Relaxed structures: RbC

One point defect at a time was put into RbC: C vacancy (5-fold site); H interstitial; He interstitial. The perfect cell has 32 atoms. Its lattice was held, and the atoms relaxed.

RbC (Pnma), relaxed in HSE06:
{"group": "Pnma", "cell": {"a": 9.372, "b": 4.766, "c": 9.804}, "sites": [["C", "4c", 0.1694, 0.75, 0.3527], ["C", "4c", 0.2102, 0.25, 0.9087], ["Rb", "4c", 0.0128, 0.25, 0.1691], ["Rb", "4c", 0.1608, 0.25, 0.5722]]}

RbC (Pnma), relaxed in r2SCAN:
{"group": "Pnma", "cell": {"a": 9.347, "b": 4.758, "c": 9.751}, "sites": [["C", "4c", 0.169, 0.25, 0.3536], ["C", "4c", 0.2092, 0.75, 0.9088], ["Rb", "4c", 0.0115, 0.75, 0.1712], ["Rb", "4c", 0.162, 0.75, 0.5729]]}

A neutral C vacancy (5-fold site) in RbC (Pnma), 32-atom cell, spin-polarized, relaxed in HSE06:
31
Lattice="0 -9.5322 0 9.3723 -4.7661 0 0 4.7661 9.8042" pbc="T T T"
Rb 6.156 -3.575 0.706
Rb 6.249 -8.341 0.845
C 1.979 -8.341 0.903
C 1.905 -3.575 0.931
C 3.052 -3.575 1.446
C 3.108 -8.341 1.453
Rb 9.26 -10.776 1.648
Rb 9.26 -5.906 1.648
Rb 4.553 -5.953 3.26
Rb 4.553 -1.196 3.26
C 7.77 -3.575 3.447
C 7.108 -8.341 3.833
C 6.645 -3.575 4.005
Rb 1.437 -3.575 4.212
Rb 1.488 1.192 4.224
Rb 7.816 -10.659 5.559
Rb 7.816 -6.022 5.559
C 2.698 -5.953 5.81
C 2.698 -1.196 5.81
C 1.557 -5.939 6.336
C 1.557 -1.21 6.336
Rb 4.832 -8.341 6.534
Rb 4.822 -3.575 6.59
Rb 0.102 -3.575 8.142
Rb 0.06 1.192 8.133
C 6.273 -5.961 8.358
C 6.273 -1.189 8.358
C 7.385 -5.952 8.945
C 7.385 -1.197 8.945
Rb 3.178 -5.964 9.095
Rb 3.178 -1.185 9.095

A neutral C vacancy (5-fold site) in RbC (Pnma), 32-atom cell, spin-polarized, relaxed in PBEsol:
31
Lattice="0 -9.3616 0 9.267 -4.6808 0 0 4.6808 9.6653" pbc="T T T"
Rb 6.093 -3.511 0.695
Rb 6.184 -8.191 0.83
C 1.951 -8.191 0.901
C 1.883 -3.511 0.922
C 3.098 -8.191 1.438
C 3.036 -3.511 1.446
Rb 9.152 -10.577 1.63
Rb 9.152 -5.806 1.63
Rb 4.502 -5.838 3.211
Rb 4.502 -1.184 3.211
C 7.7 -3.511 3.39
C 7.056 -8.191 3.755
C 6.561 -3.511 3.943
Rb 1.417 -3.511 4.157
Rb 1.478 1.17 4.16
Rb 7.725 -10.472 5.481
Rb 7.725 -5.91 5.481
C 2.671 -5.847 5.732
C 2.671 -1.175 5.732
C 1.522 -5.836 6.263
C 1.522 -1.186 6.263
Rb 4.781 -8.191 6.43
Rb 4.76 -3.511 6.493
Rb 0.093 -3.511 8.037
Rb 0.061 1.17 8.021
C 6.188 -5.859 8.216
C 6.188 -1.162 8.216
C 7.302 -5.843 8.817
C 7.302 -1.178 8.817
Rb 3.139 -5.859 8.967
Rb 3.139 -1.162 8.967

A neutral C vacancy (5-fold site) in RbC (Pnma), 32-atom cell, spin-polarized, relaxed in r2SCAN:
31
Lattice="0 -9.5154 0 9.3468 -4.7577 0 0 4.7577 9.7512" pbc="T T T"
Rb 6.146 -3.568 0.713
Rb 6.244 -8.326 0.837
C 1.966 -8.326 0.905
C 1.898 -3.568 0.919
C 3.11 -8.326 1.43
C 3.044 -3.568 1.44
Rb 9.241 -10.75 1.663
Rb 9.241 -5.902 1.663
Rb 4.559 -5.946 3.223
Rb 4.559 -1.191 3.223
C 7.755 -3.568 3.443
C 7.088 -8.326 3.803
C 6.619 -3.568 3.987
Rb 1.439 -3.568 4.182
Rb 1.498 1.189 4.187
Rb 7.783 -10.64 5.54
Rb 7.783 -6.012 5.54
C 2.698 -5.943 5.779
C 2.698 -1.194 5.779
C 1.548 -5.931 6.292
C 1.548 -1.206 6.292
Rb 4.807 -8.326 6.519
Rb 4.791 -3.568 6.573
Rb 0.09 -3.568 8.089
Rb 0.054 1.189 8.062
C 6.252 -5.951 8.321
C 6.252 -1.186 8.321
C 7.373 -5.945 8.895
C 7.373 -1.191 8.895
Rb 3.156 -5.954 9.04
Rb 3.156 -1.182 9.04

A neutral H interstitial in RbC (Pnma), 32-atom cell, spin-polarized, relaxed in HSE06:
33
Lattice="0 -9.5322 0 9.3723 -4.7661 0 0 4.7661 9.8042" pbc="T T T"
Rb 6.215 -8.413 0.694
Rb 6.127 -3.647 0.682
C 1.969 -3.647 0.816
C 1.97 -8.413 0.92
C 3.128 -8.413 1.41
C 3.067 -3.647 1.425
Rb 9.326 -10.698 1.616
Rb 9.326 -6.128 1.616
H 8.235 -3.647 2.373
Rb 4.583 -6.017 3.223
Rb 4.583 -1.276 3.223
C 7.83 -8.413 3.444
C 7.885 -3.647 3.464
C 6.64 -3.647 3.849
C 6.697 -8.413 3.99
Rb 1.537 -3.647 4.219
Rb 1.636 1.119 4.195
Rb 7.907 -5.983 5.577
Rb 7.907 -1.31 5.577
C 2.762 -6.02 5.794
C 2.762 -1.274 5.794
C 1.632 -6.013 6.341
C 1.632 -1.28 6.341
Rb 4.871 -8.413 6.549
Rb 4.854 -3.647 6.514
Rb 0.154 1.119 8.076
Rb 0.091 -3.647 8.18
C 6.307 -6.041 8.338
C 6.307 -1.253 8.338
C 7.428 -6.01 8.907
C 7.428 -1.284 8.907
Rb 3.209 -6.008 9.065
Rb 3.209 -1.285 9.065

A neutral H interstitial in RbC (Pnma), 32-atom cell, spin-polarized, relaxed in PBEsol:
33
Lattice="0 -9.3616 0 9.267 -4.6808 0 0 4.6808 9.6653" pbc="T T T"
Rb 6.147 -8.262 0.687
Rb 6.05 -3.582 0.666
C 1.952 -3.582 0.807
C 1.943 -8.262 0.913
C 3.107 -8.262 1.413
C 3.053 -3.582 1.432
Rb 9.226 -10.498 1.586
Rb 9.226 -6.027 1.586
H 8.199 -3.582 2.289
Rb 4.535 -5.912 3.183
Rb 4.535 -1.251 3.183
C 7.756 -8.262 3.381
C 7.816 -3.582 3.378
C 6.58 -3.582 3.794
C 6.618 -8.262 3.936
Rb 1.616 1.099 4.132
Rb 1.521 -3.582 4.164
Rb 7.81 -5.881 5.504
Rb 7.81 -1.282 5.504
C 2.732 -5.911 5.722
C 2.732 -1.252 5.722
C 1.588 -5.907 6.264
C 1.588 -1.256 6.264
Rb 4.803 -3.582 6.417
Rb 4.802 -8.262 6.454
Rb 0.145 1.099 7.965
Rb 0.08 -3.582 8.081
C 6.216 -5.934 8.207
C 6.216 -1.229 8.207
C 7.345 -5.895 8.779
C 7.345 -1.268 8.779
Rb 3.166 -5.899 8.939
Rb 3.166 -1.264 8.939

A neutral H interstitial in RbC (Pnma), 32-atom cell, spin-polarized, relaxed in r2SCAN:
33
Lattice="0 -9.5154 0 9.3468 -4.7577 0 0 4.7577 9.7512" pbc="T T T"
Rb 6.213 -8.398 0.7
Rb 6.109 -3.64 0.678
C 1.957 -3.64 0.814
C 1.97 -8.398 0.909
C 3.128 -8.398 1.404
C 3.062 -3.64 1.419
Rb 9.308 -10.689 1.631
Rb 9.308 -6.107 1.631
H 8.236 -3.64 2.337
Rb 4.582 -6.012 3.188
Rb 4.582 -1.269 3.188
C 7.806 -8.398 3.439
C 7.883 -3.64 3.432
C 6.637 -3.64 3.819
C 6.666 -8.398 3.975
Rb 1.539 -3.64 4.186
Rb 1.64 1.117 4.162
Rb 7.869 -5.975 5.559
Rb 7.869 -1.305 5.559
C 2.761 -6.008 5.766
C 2.761 -1.272 5.766
C 1.618 -6.003 6.295
C 1.618 -1.278 6.295
Rb 4.835 -8.398 6.535
Rb 4.833 -3.64 6.493
Rb 0.137 1.117 8.016
Rb 0.084 -3.64 8.12
C 6.283 -6.026 8.303
C 6.283 -1.255 8.303
C 7.413 -6 8.859
C 7.413 -1.281 8.859
Rb 3.187 -5.999 9.013
Rb 3.187 -1.282 9.013

A neutral He interstitial in RbC (Pnma), 32-atom cell, relaxed in HSE06:
33
Lattice="0 -9.5322 0 9.3723 -4.7661 0 0 4.7661 9.8042" pbc="T T T"
Rb 6.174 -8.342 0.695
Rb 6.174 -3.573 0.695
C 1.968 -8.33 0.902
C 1.968 -3.585 0.902
C 3.102 -8.305 1.443
C 3.102 -3.611 1.443
Rb 9.263 -10.724 1.648
Rb 9.124 -5.958 1.615
He 2.019 -1.192 2.957
Rb 4.559 -5.958 3.252
Rb 4.682 -1.192 3.305
C 7.775 -8.348 3.445
C 7.775 -3.567 3.445
C 6.663 -8.336 4.031
C 6.663 -3.58 4.031
Rb 1.497 -3.594 4.211
Rb 1.497 1.211 4.211
Rb 7.88 -10.724 5.634
Rb 7.865 -5.958 5.623
C 2.719 -5.958 5.816
C 2.74 -1.192 5.84
C 1.591 -1.192 6.348
C 1.591 -5.958 6.37
Rb 4.8 -8.331 6.584
Rb 4.8 -3.584 6.584
Rb 0.137 -3.564 8.15
Rb 0.137 1.181 8.15
C 6.266 -5.958 8.382
C 6.251 -1.192 8.36
C 7.407 -5.958 8.907
C 7.397 -1.192 8.874
Rb 3.163 -5.958 9.133
Rb 3.18 -1.192 9.099

A neutral He interstitial in RbC (Pnma), 32-atom cell, relaxed in PBEsol:
33
Lattice="0 -9.3616 0 9.267 -4.6808 0 0 4.6808 9.6653" pbc="T T T"
Rb 6.109 -8.192 0.684
Rb 6.109 -3.51 0.684
C 1.944 -8.185 0.895
C 1.944 -3.517 0.895
C 3.084 -8.16 1.444
C 3.084 -3.542 1.444
Rb 9.162 -10.532 1.624
Rb 9.03 -5.851 1.583
He 1.999 -1.17 2.914
Rb 4.514 -5.851 3.213
Rb 4.626 -1.17 3.255
C 7.706 -8.199 3.378
C 7.706 -3.503 3.378
C 6.588 -8.184 3.97
C 6.588 -3.518 3.97
Rb 1.485 -3.532 4.156
Rb 1.485 1.191 4.156
Rb 7.783 -10.532 5.55
Rb 7.773 -5.851 5.543
C 2.694 -5.851 5.744
C 2.713 -1.17 5.757
C 1.554 -5.851 6.294
C 1.556 -1.17 6.27
Rb 4.743 -8.183 6.488
Rb 4.743 -3.519 6.488
Rb 0.131 -3.501 8.036
Rb 0.131 1.161 8.036
C 6.156 -1.17 8.227
C 6.178 -5.851 8.25
C 7.315 -1.17 8.736
C 7.33 -5.851 8.776
Rb 3.124 -5.851 9.002
Rb 3.134 -1.17 8.973

A neutral He interstitial in RbC (Pnma), 32-atom cell, relaxed in r2SCAN:
33
Lattice="0 -9.5154 0 9.3468 -4.7577 0 0 4.7577 9.7512" pbc="T T T"
Rb 6.169 -8.325 0.699
Rb 6.169 -3.569 0.699
C 1.954 -8.324 0.901
C 1.954 -3.571 0.901
C 3.095 -8.297 1.431
C 3.095 -3.597 1.431
Rb 9.108 -5.947 1.615
Rb 9.25 -10.705 1.663
He 2.023 -1.189 2.946
Rb 4.557 -5.947 3.22
Rb 4.673 -1.189 3.258
C 7.759 -8.334 3.435
C 7.759 -3.56 3.435
C 6.637 -8.316 4.006
C 6.637 -3.578 4.006
Rb 1.505 -3.584 4.183
Rb 1.505 1.205 4.183
Rb 7.844 -10.705 5.603
Rb 7.834 -5.947 5.6
C 2.721 -5.947 5.79
C 2.742 -1.189 5.809
C 1.58 -5.947 6.323
C 1.585 -1.189 6.305
Rb 4.777 -8.319 6.569
Rb 4.777 -3.576 6.569
Rb 0.126 -3.559 8.084
Rb 0.126 1.18 8.084
C 6.247 -5.947 8.347
C 6.222 -1.189 8.326
C 7.383 -1.189 8.813
C 7.397 -5.947 8.861
Rb 3.153 -1.189 9.048
Rb 3.146 -5.947 9.072
